Relaxed structures: Cs2PbBrI3

In Cs2PbBrI3, a fraction x of the Cs atoms was replaced by Rb. Every composition used one cell of 7 atoms with 2 of these sites, and the atoms and the lattice relaxed.

Cs2PbBrI3 (Immm), relaxed in r2SCAN+SOC (our DFT code):
{"group": "Immm", "cell": {"a": 5.936, "b": 6.246, "c": 19.461}, "sites": [["Br", "2b", 0, 0.5, 0.5], ["Cs", "4i", 0, 0, 0.3627], ["I", "2d", 0, 0.5, 0], ["I", "4i", 0, 0, 0.1656], ["Pb", "2a", 0, 0, 0]]}

Cs2PbBrI3 (Immm), relaxed in optB88-vdW (CP2K):
{"group": "Immm", "cell": {"a": 5.949, "b": 6.275, "c": 19.405}, "sites": [["Br", "2b", 0, 0.5, 0.5], ["Cs", "4i", 0, 0, 0.3633], ["I", "2d", 0, 0.5, 0], ["I", "4i", 0, 0, 0.1679], ["Pb", "2a", 0, 0, 0]]}

CsRbPbBrI3 (Imm2), unstable to distortion according to a learned potential, relaxed in PBEsol (our DFT code):
{"group": "Imm2", "cell": {"a": 5.843, "b": 6.171, "c": 18.768}, "sites": [["Br", "2b", 0, 0.5, 0.4991], ["Cs", "2a", 0, 0, 0.3639], ["I", "2a", 0, 0, 0.1668], ["I", "2a", 0, 0, 0.829], ["I", "2b", 0, 0.5, 0.0054], ["Pb", "2a", 0, 0, 0.9988], ["Rb", "2a", 0, 0, 0.637]]}

CsRbPbBrI3 (Imm2), unstable to distortion according to a learned potential, relaxed in r2SCAN+SOC (our DFT code):
{"group": "Imm2", "cell": {"a": 5.913, "b": 6.238, "c": 19.109}, "sites": [["Br", "2b", 0, 0.5, 0.5001], ["Cs", "2a", 0, 0, 0.3635], ["I", "2a", 0, 0, 0.1659], ["I", "2a", 0, 0, 0.8293], ["I", "2b", 0, 0.5, 0.0051], ["Pb", "2a", 0, 0, 0.9992], ["Rb", "2a", 0, 0, 0.6368]]}

CsRbPbBrI3 (Imm2), unstable to distortion according to a learned potential, relaxed in optB88-vdW (CP2K):
{"group": "Imm2", "cell": {"a": 5.928, "b": 6.268, "c": 19.032}, "sites": [["Br", "2b", 0, 0.5, 0.5004], ["Cs", "2a", 0, 0, 0.3644], ["I", "2a", 0, 0, 0.1678], ["I", "2a", 0, 0, 0.8264], ["I", "2b", 0, 0.5, 0.0067], ["Pb", "2a", 0, 0, 0.9983], ["Rb", "2a", 0, 0, 0.6361]]}

Rb2PbBrI3 (Immm), unstable to distortion according to a learned potential, relaxed in PBEsol (our DFT code):
{"group": "Immm", "cell": {"a": 5.831, "b": 6.168, "c": 18.454}, "sites": [["Br", "2b", 0, 0.5, 0.5], ["I", "2d", 0, 0.5, 0], ["I", "4i", 0, 0, 0.1713], ["Pb", "2a", 0, 0, 0], ["Rb", "4i", 0, 0, 0.3641]]}

Rb2PbBrI3 (Immm), unstable to distortion according to a learned potential, relaxed in r2SCAN+SOC (our DFT code):
{"group": "Immm", "cell": {"a": 5.894, "b": 6.229, "c": 18.75}, "sites": [["Br", "2b", 0, 0.5, 0.5], ["I", "2d", 0, 0.5, 0], ["I", "4i", 0, 0, 0.1709], ["Pb", "2a", 0, 0, 0], ["Rb", "4i", 0, 0, 0.3641]]}
